Computed properties of CaNbO3 (R3c)

The starting structure is a calculated one from the Open Quantum Materials Database.

We optimised the atoms and lattice with plane-wave r2SCAN in our DFT code, keeping the symmetry. For comparison we relaxed it with PBEsol (our DFT code) and the machine-learned potential MACE-MPA-0.

Computing times, on virtual CPUs of a shared AMD EPYC server
Method | k-points | One run
r2SCAN (our DFT code) | 8×8×8 | 69 s on 1 CPU
r2SCAN (VASP) | 8×8×8 | not given
PBEsol (our DFT code) | 8×8×8 | 34 s on 1 CPU
r2SCAN (our DFT code, second run) | 8×8×8 | 40 s on 1 CPU
MS-PBEl (VASP) | 8×8×8 | not given
HSE06 (our DFT code) | 8×8×8 | 70 s on 8 CPUs
HSE12 (our DFT code) | 4×4×4 | 77 s on 1 CPU
MACE-MPA-0 | n/a | under 1 s on 1 CPU
PBEsol+DMFT (w2dynamics) | 8×8×8 | not given
One run is the wall time to compute the 10-atom cell from scratch, at fixed geometry with those k-points, plus any analysis of its bands, orbitals and charges, which differs between methods. DMFT's k-points and times are for primitive cells, which can have fewer atoms, and one run covers its bands and all the iterations of its loop.

The density of states is a broadened average over interpolated bands, and can be 20% or more from the value at the Fermi level itself.

data_CaNbO3
_symmetry_space_group_name_H-M 'R3c'
_symmetry_Int_Tables_number 161
_cell_length_a 5.602
_cell_length_b 5.602
_cell_length_c 13.689
_cell_angle_alpha 90
_cell_angle_beta 90
_cell_angle_gamma 120
loop_
_atom_site_label
_atom_site_fract_x
_atom_site_fract_y
_atom_site_fract_z
O1 0.004 0.4234 0.0254
Ca1 0 0 0.0092
Nb1 0 0 0.2727

At 0 K, PBEsol finds no imaginary vibration at the zone centre.

Property | Method and value
Formation energy (eV/atom) | r2SCAN gives −3.040, PBEsol gives −2.880
Volume per atom (Å³) | r2SCAN gives 12.40, PBEsol gives 12.27, MACE-MPA-0 gives 12.82
Bulk modulus (GPa) | PBEsol gives 166, MACE-MPA-0 gives 175
Density of states at E_F (states/eV per atom) | r2SCAN gives 0.32, PBEsol gives 0.32
Shear modulus (GPa) | PBEsol gives 64, MACE-MPA-0 gives 66
Debye temperature from elasticity (K) | PBEsol gives 523, MACE-MPA-0 gives 535
Highest phonon at Γ (cm⁻¹) | PBEsol gives 715, MACE-MPA-0 gives 606

It has no band gap in r2SCAN, and the states at the Fermi level are mainly Nb d. It has none in HSE06 either. Dynamical mean-field theory (PBEsol+DMFT in w2dynamics; U = 3.1 eV and J = 0.48 eV on Nb d; a static U of 8 eV on O p) describes the paramagnet at 600 K. Such results depend on U and J, and some true Mott insulators stay metals. The paramagnet is a Fermi liquid. It has a mass enhancement of 1.3 and no large unscreened d moment.